Trigonal Cd2Zn5S4Se3 from first principles

Cd2Zn5S4Se3 was derived from Hg2Zn5S4Se3 (R3m; itself made from ZnS by substitution) by replacing Hg by Cd.

How was it computed?
r2SCAN: meta-GGA DFT (our DFT code), gave the structure
HSE06: hybrid DFT (our DFT code), at the r2SCAN geometry

Computing times, on virtual CPUs of a shared AMD EPYC server
Method | k-points | One run
r2SCAN (our DFT code) | 8×8×8 | 3.2 min on 2 CPUs
HSE06 (our DFT code) | 4×4×4 | 95 s on 4 CPUs
B3LYP (our DFT code) | 4×4×4 | 83 s on 4 CPUs
One run is the wall time to compute the 14-atom cell from scratch, at fixed geometry with those k-points, plus any analysis of its bands, orbitals and charges, which differs between methods.

The formation energy's elemental references include the S8 molecule. For the thermal conductivity, force constants were fitted to randomly displaced supercells, with k-meshes of their own, for the phonons' Boltzmann equation with three-phonon, four-phonon and isotope scattering. The crystal is perfect, ordered and at its 0 K volume, and conduction and scattering by electrons are left out. With r2SCAN or PBEsol, half of about 90 measured crystals came within a fifth and nine in ten within a factor of 2, not counting the softest and most anharmonic, for which no value is given. A random alloy can conduct several times less than an ordered one, and tens of times less if its masses differ widely. A learned potential lacks long-range dipole forces, and is typically 10 to 25% from DFT.

Where are the atoms?
data_Cd2Zn5S4Se3
_symmetry_space_group_name_H-M 'R3m'
_symmetry_Int_Tables_number 160
_cell_length_a 3.972
_cell_length_b 3.972
_cell_length_c 69.174
_cell_angle_alpha 90
_cell_angle_beta 90
_cell_angle_gamma 120
loop_
_atom_site_label
_atom_site_fract_x
_atom_site_fract_y
_atom_site_fract_z
S1 0 0 0.0374
S2 0 0 0.4623
S3 0 0 0.9422
S4 0 0 0.3268
Zn1 0 0 0.0036
Zn2 0 0 0.7141
Zn3 0 0 0.4286
Zn4 0 0 0.8058
Zn5 0 0 0.5202
Se1 0 0 0.7496
Se2 0 0 0.8413
Se3 0 0 0.5554
Cd1 0 0 0.9059
Cd2 0 0 0.2901

What does the calculation predict?
Method | Band gap (eV) | Formation energy (eV/atom) | Volume per atom (Å³) | Mean lattice thermal conductivity at 300 K (W/(m K))
r2SCAN | 1.19 | −0.855 | 22.50 | 5.37
HSE06 | 1.70 | n/a | n/a | n/a

In r2SCAN the gap is direct; the valence edge is mainly Se p; the conduction edge is mainly Zn s and S s. Local-orbital LDA in the program CP2K disagrees on the band gap, giving 0.46 eV. SOGGA typically makes a semiconductor's gap 1.2 eV too narrow. SOGGA in the program VASP disagrees on the band gap, giving 0.61 eV.

What is known of its stability?
At 0 K, r2SCAN finds no imaginary vibration at the zone centre.